Relaxed structures: PtAl2

In PtAl2, every Pt atom was replaced by Cu or Pd. Each began in the structure of PtAl2, and the atoms and the lattice relaxed within its symmetry.

CuAl2 (Fm-3m), held on the lattice of PtAl2, relaxed in PBEsol (VASP):
{"group": "Fm-3m", "cell": {"a": 5.896}, "sites": [["Al", "8c", 0.25, 0.25, 0.25], ["Cu", "4a", 0, 0, 0]]}
